Relaxed structures: Hf4Co7Ge6

In Hf4Co7Ge6, one Ge atom in 12 was replaced by Cd or Pt. All runs used one cell of 34 atoms, in which the atoms and the lattice relaxed.

Cd substituting for Ge in Hf4Co7Ge6 (Im-3m), 1 in 12, relaxed in r2SCAN:
{"group": "P4mm", "cell": {"a": 7.791, "c": 7.843}, "sites": [["Cd", "1a", 0, 0, 0.7172], ["Co", "1a", 0, 0, 0.0467], ["Co", "1b", 0.5, 0.5, 0.513], ["Co", "2c", 0, 0.5, 0.2436], ["Co", "2c", 0, 0.5, 0.7491], ["Co", "4e", 0, 0.256, 0.5006], ["Co", "4f", 0.2489, 0.5, 0.002], ["Ge", "1a", 0, 0, 0.3446], ["Ge", "1b", 0.5, 0.5, 0.1874], ["Ge", "1b", 0.5, 0.5, 0.8309], ["Ge", "4e", 0, 0.3154, 0.9922], ["Ge", "4f", 0.1809, 0.5, 0.4907], ["Hf", "4d", 0.2412, 0.2412, 0.2436], ["Hf", "4d", 0.2612, 0.2612, 0.7396]]}

Cd substituting for Ge in Hf4Co7Ge6 (Im-3m), 1 in 12, relaxed in PBEsol:
{"group": "P4mm", "cell": {"a": 7.758, "c": 7.811}, "sites": [["Cd", "1a", 0, 0, 0.7183], ["Co", "1a", 0, 0, 0.0472], ["Co", "1b", 0.5, 0.5, 0.5139], ["Co", "2c", 0, 0.5, 0.2434], ["Co", "2c", 0, 0.5, 0.7487], ["Co", "4e", 0, 0.2558, 0.5012], ["Co", "4f", 0.2488, 0.5, 0.0024], ["Ge", "1a", 0, 0, 0.3448], ["Ge", "1b", 0.5, 0.5, 0.1893], ["Ge", "1b", 0.5, 0.5, 0.8309], ["Ge", "4e", 0, 0.3144, 0.9916], ["Ge", "4f", 0.182, 0.5, 0.4901], ["Hf", "4d", 0.2411, 0.2411, 0.2433], ["Hf", "4d", 0.2613, 0.2613, 0.7393]]}

Cd substituting for Ge in Hf4Co7Ge6 (Im-3m), 1 in 12, relaxed in r2SCAN+SOC:
{"group": "P4mm", "cell": {"a": 7.789, "c": 7.84}, "sites": [["Cd", "1a", 0, 0, 0.7172], ["Co", "1a", 0, 0, 0.0467], ["Co", "1b", 0.5, 0.5, 0.513], ["Co", "2c", 0, 0.5, 0.2436], ["Co", "2c", 0, 0.5, 0.7492], ["Co", "4e", 0, 0.2559, 0.5007], ["Co", "4f", 0.2489, 0.5, 0.0019], ["Ge", "1a", 0, 0, 0.3446], ["Ge", "1b", 0.5, 0.5, 0.1875], ["Ge", "1b", 0.5, 0.5, 0.8309], ["Ge", "4e", 0, 0.3153, 0.9922], ["Ge", "4f", 0.181, 0.5, 0.4907], ["Hf", "4d", 0.2412, 0.2412, 0.2436], ["Hf", "4d", 0.2612, 0.2612, 0.7395]]}

Pt substituting for Ge in Hf4Co7Ge6 (Im-3m), 1 in 12, relaxed in r2SCAN:
{"group": "P4mm", "cell": {"a": 7.741, "c": 7.888}, "sites": [["Co", "1a", 0, 0, 0.0498], ["Co", "1b", 0.5, 0.5, 0.5009], ["Co", "2c", 0, 0.5, 0.2475], ["Co", "2c", 0, 0.5, 0.7487], ["Co", "4e", 0, 0.2504, 0.5009], ["Co", "4f", 0.2484, 0.5, 0.9993], ["Ge", "1a", 0, 0, 0.3397], ["Ge", "1b", 0.5, 0.5, 0.1809], ["Ge", "1b", 0.5, 0.5, 0.8216], ["Ge", "4e", 0, 0.315, 0.9961], ["Ge", "4f", 0.1822, 0.5, 0.4938], ["Hf", "4d", 0.2452, 0.2452, 0.2444], ["Hf", "4d", 0.2516, 0.2516, 0.7396], ["Pt", "1a", 0, 0, 0.7184]]}

Pt substituting for Ge in Hf4Co7Ge6 (Im-3m), 1 in 12, relaxed in PBEsol:
{"group": "P4mm", "cell": {"a": 7.707, "c": 7.856}, "sites": [["Co", "1a", 0, 0, 0.0505], ["Co", "1b", 0.5, 0.5, 0.5018], ["Co", "2c", 0, 0.5, 0.2469], ["Co", "2c", 0, 0.5, 0.7484], ["Co", "4e", 0, 0.2498, 0.5021], ["Co", "4f", 0.2483, 0.5, 0.9995], ["Ge", "1a", 0, 0, 0.34], ["Ge", "1b", 0.5, 0.5, 0.1826], ["Ge", "1b", 0.5, 0.5, 0.8214], ["Ge", "4e", 0, 0.3138, 0.995], ["Ge", "4f", 0.1829, 0.5, 0.493], ["Hf", "4d", 0.2448, 0.2448, 0.2442], ["Hf", "4d", 0.2526, 0.2526, 0.739], ["Pt", "1a", 0, 0, 0.7218]]}

Pt substituting for Ge in Hf4Co7Ge6 (Im-3m), 1 in 12, relaxed in r2SCAN+SOC:
{"group": "P4mm", "cell": {"a": 7.74, "c": 7.883}, "sites": [["Co", "1a", 0, 0, 0.0486], ["Co", "1b", 0.5, 0.5, 0.5006], ["Co", "2c", 0, 0.5, 0.2477], ["Co", "2c", 0, 0.5, 0.7487], ["Co", "4e", 0, 0.2504, 0.5007], ["Co", "4f", 0.2484, 0.5, 0.9993], ["Ge", "1a", 0, 0, 0.339], ["Ge", "1b", 0.5, 0.5, 0.1809], ["Ge", "1b", 0.5, 0.5, 0.8212], ["Ge", "4e", 0, 0.3151, 0.9963], ["Ge", "4f", 0.1822, 0.5, 0.494], ["Hf", "4d", 0.2453, 0.2453, 0.2445], ["Hf", "4d", 0.2514, 0.2514, 0.74], ["Pt", "1a", 0, 0, 0.7175]]}
